Relaxed structures: Y2IrIn

One point defect at a time was put into Y2IrIn: In vacancy; Ir vacancy; Y-on-Ir antisite. The perfect cell has 32 atoms. Its lattice was held, and the atoms relaxed.

Y2IrIn (P4/mmm), relaxed in r2SCAN:
{"group": "P4/mmm", "cell": {"a": 3.468, "c": 7.758}, "sites": [["In", "1d", 0.5, 0.5, 0.5], ["Ir", "1c", 0.5, 0.5, 0], ["Y", "2g", 0, 0, 0.2142]]}

Y2IrIn (P4/mmm), relaxed in PBEsol:
{"group": "P4/mmm", "cell": {"a": 3.436, "c": 7.657}, "sites": [["In", "1d", 0.5, 0.5, 0.5], ["Ir", "1c", 0.5, 0.5, 0], ["Y", "2g", 0, 0, 0.2149]]}

A neutral In vacancy in Y2IrIn (P4/mmm), 32-atom cell, relaxed in r2SCAN:
{"group": "I4/mmm", "cell": {"a": 9.808, "c": 15.515}, "sites": [["In", "2b", 0, 0, 0.5], ["In", "4c", 0, 0.5, 0], ["In", "8h", 0.2493, 0.2493, 0.5], ["Ir", "4d", 0, 0.5, 0.25], ["Ir", "4e", 0, 0, 0.2482], ["Ir", "8f", 0.25, 0.25, 0.25], ["Y", "16n", 0, 0.2472, 0.1411], ["Y", "16n", 0, 0.2506, 0.3566]]}

A neutral In vacancy in Y2IrIn (P4/mmm), 32-atom cell, relaxed in PBEsol:
{"group": "I4/mmm", "cell": {"a": 9.719, "c": 15.314}, "sites": [["In", "2b", 0, 0, 0.5], ["In", "4c", 0, 0.5, 0], ["In", "8h", 0.2484, 0.2484, 0.5], ["Ir", "4d", 0, 0.5, 0.25], ["Ir", "4e", 0, 0, 0.2488], ["Ir", "8f", 0.25, 0.25, 0.25], ["Y", "16n", 0, 0.2468, 0.1406], ["Y", "16n", 0, 0.2508, 0.3568]]}

A neutral Ir vacancy in Y2IrIn (P4/mmm), 32-atom cell, relaxed in r2SCAN:
{"group": "I4/mmm", "cell": {"a": 9.808, "c": 15.515}, "sites": [["In", "4d", 0, 0.5, 0.25], ["In", "4e", 0, 0, 0.2437], ["In", "8f", 0.25, 0.25, 0.25], ["Ir", "2b", 0, 0, 0.5], ["Ir", "4c", 0, 0.5, 0], ["Ir", "8h", 0.2497, 0.2497, 0], ["Y", "16n", 0, 0.2488, 0.3925], ["Y", "16n", 0, 0.2522, 0.1058]]}

A neutral Ir vacancy in Y2IrIn (P4/mmm), 32-atom cell, relaxed in PBEsol:
{"group": "I4/mmm", "cell": {"a": 9.719, "c": 15.314}, "sites": [["In", "4d", 0, 0.5, 0.25], ["In", "4e", 0, 0, 0.2446], ["In", "8f", 0.25, 0.25, 0.25], ["Ir", "2b", 0, 0, 0.5], ["Ir", "4c", 0, 0.5, 0], ["Ir", "8h", 0.2497, 0.2497, 0.5], ["Y", "16n", 0, 0.2493, 0.3922], ["Y", "16n", 0, 0.2514, 0.1061]]}

A neutral Y-on-Ir antisite in Y2IrIn (P4/mmm), 32-atom cell, relaxed in r2SCAN:
{"group": "I4/mmm", "cell": {"a": 9.808, "c": 15.515}, "sites": [["In", "4d", 0, 0.5, 0.25], ["In", "4e", 0, 0, 0.2385], ["In", "8f", 0.25, 0.25, 0.25], ["Ir", "2b", 0, 0, 0.5], ["Ir", "4c", 0, 0.5, 0], ["Ir", "8h", 0.2322, 0.2322, 0], ["Y", "2a", 0, 0, 0], ["Y", "16n", 0, 0.2443, 0.3929], ["Y", "16n", 0, 0.2703, 0.1133]]}

A neutral Y-on-Ir antisite in Y2IrIn (P4/mmm), 32-atom cell, relaxed in PBEsol:
{"group": "I4/mmm", "cell": {"a": 9.719, "c": 15.314}, "sites": [["In", "4d", 0, 0.5, 0.25], ["In", "4e", 0, 0, 0.2384], ["In", "8f", 0.25, 0.25, 0.25], ["Ir", "2b", 0, 0, 0.5], ["Ir", "4c", 0, 0.5, 0], ["Ir", "8h", 0.2396, 0.2396, 0], ["Y", "2a", 0, 0, 0], ["Y", "16n", 0, 0.2451, 0.3925], ["Y", "16n", 0, 0.2688, 0.1131]]}
